Computed properties of Ti10PdPt (C2/m)

Ti10PdPt was modelled from Ti5Pd (Cmmm) by replacing 50% of the Pd by Pt in an ordered pattern.

The geometry is from PBEsol (our DFT code, 420 eV cutoff) under symmetry constraints. Values from the hybrid HSE06 (our DFT code) and the machine-learned potential PET-OMAD-S follow a separate relaxation.

Computing times, on virtual CPUs of a shared AMD EPYC server
Method | k-points | One run
PBEsol (our DFT code) | 6×6×5 | 78 s on 1 CPU
r2SCAN-L (VASP) | 6×6×5 | not given
r2SCAN (our DFT code) | 6×6×5 | 73 s on 1 CPU
HSE06 (our DFT code) | 6×6×5 | 69 s on 8 CPUs
PET-OMAD-S | n/a | under 1 s on 1 CPU
One run is the wall time to compute the 12-atom cell from scratch, at fixed geometry with those k-points, plus any analysis of its bands, orbitals and charges, which differs between methods.

HSE06 tends to make a metal's bands too wide and its moments too large, so a GGA is often nearer to measurement. The density of states is a broadened average over interpolated bands, and can be 20% or more from the value at the Fermi level itself.

{"space_group": "C2/m (No. 12)", "abc_angstrom": [8.703, 6.461, 7.14], "angles": [90, 107.71, 90], "sites": [["Ti", "4e", 0.25, 0.25, 0], ["Ti", "8j", 0.0791, 0.2493, 0.3172], ["Ti", "4i", 0.1616, 0, 0.6478], ["Ti", "4i", 0.3376, 0, 0.3533], ["Pt", "2a", 0, 0, 0], ["Pd", "2b", 0, 0.5, 0]]}

Formation energy (eV/atom): PBEsol gives −0.281, HSE06 gives −0.269, PET-OMAD-S gives −0.287
Volume per atom (Å³): PBEsol gives 15.94, HSE06 gives 16.38, PET-OMAD-S gives 15.93
Bulk modulus (GPa): PBEsol gives 138, HSE06 gives 143, PET-OMAD-S gives 118
Density of states within 0.4 eV of E_F (states/eV per atom): PBEsol gives 1.39, HSE06 gives 0.77
Shear modulus (GPa): PBEsol gives 37, HSE06 gives 53, PET-OMAD-S gives 23
Debye temperature from elasticity (K): PBEsol gives 313, HSE06 gives 373, PET-OMAD-S gives 249

It has no band gap in PBEsol, and the states at the Fermi level are mainly Ti d. It has none in HSE06 either.

At 0 K, PBEsol finds it unstable, with imaginary vibration at the zone centre (down to 40i cm⁻¹).